NbNiGe (F-43m)

NbNiGe was built from NbNiSn (F-43m) by replacing Sn by Ge.

Method
The geometry is from r2SCAN (our DFT code, 500 eV cutoff) under symmetry constraints. Values from PBEsol (our DFT code) follow a separate relaxation.

Computing times, on virtual CPUs of a shared AMD EPYC server
Method | k-points | One run
r2SCAN (our DFT code) | 10×10×10 | 21 s on 1 CPU
PBEsol (our DFT code) | 10×10×10 | 19 s on 1 CPU
TPSS (VASP) | 10×10×10 | not given
TM (VASP) | 10×10×10 | not given
HSE06 (our DFT code) | 10×10×10 | 35 s on 4 CPUs
RPA@r2SCAN (VASP) | n/a | not given
One run is the wall time to compute the 3-atom cell from scratch, at fixed geometry with those k-points, plus any analysis of its bands, orbitals and charges, which differs between methods. The RPA's time for a cell covers about twenty starts of its program, on the primitive cell and several k-meshes, which count as one run.

The properties listed below are for a state with no moment on Ni. The plasma energy is the unscreened one, from the bands' slopes on the Fermi surface, which was sampled on a fine grid of its own, and not on the k-mesh. It is not the plasmon's energy, which is shifted by transitions between bands. Among metals that have been measured, Drude fits to optical data mostly come within 10% of such values for simple and noble metals. They are up to about 40% lower for transition metals and their compounds, and lower still for strongly correlated ones. The product ρλ of resistivity and mean free path follows from the Fermi surface alone, which was sampled on a fine grid of its own, and not on the k-mesh. It assumes one mean free path λ for all electrons, and gives neither ρ nor λ by itself. The smaller it is, the less resistivity a thin film's or wire's surfaces add. As a guide to real films it is rough: among metals that have been measured, fits to resistivity against thickness match it for some, and are larger for most, at times tenfold.

Structure
The crystal is cubic (F-43m). Its primitive cell in POSCAR format:
NbNiGe
1.0
0 2.8573 2.8573
2.8573 0 2.8573
2.8573 2.8573 0
Ni Nb Ge
1 1 1
Direct
0.75 0.75 0.75
0 0 0
0.5 0.5 0.5

Properties
Property | r2SCAN | PBEsol
Formation energy (eV/atom) | −0.329 | −0.332
Volume per atom (Å³) | 15.55 | 15.31
Drude plasma energy (mean over directions), in eV | 4.14 | 4.21
Resistivity times mean free path, ρλ (mean over directions), in 10⁻¹⁶ Ω m² | 9.7 | 9.4

It has no band gap in r2SCAN, and the states at the Fermi level are mainly Nb d and Ni d. It has none in HSE06 either.

Stability
At 0 K, r2SCAN finds no imaginary vibration in a supercell of 192 atoms. The RPA's numerical error is about 5 meV per atom in a crystal with a clear gap and 15 in one without, or at times three times that, so it doesn't resolve smaller differences. Its formation energies count from magnetic elements whose own energies can be 0.1 to 0.2 eV per atom off. In RPA@r2SCAN (VASP), at the r2SCAN geometry, this crystal's formation energy from the elements is −0.266 eV/atom.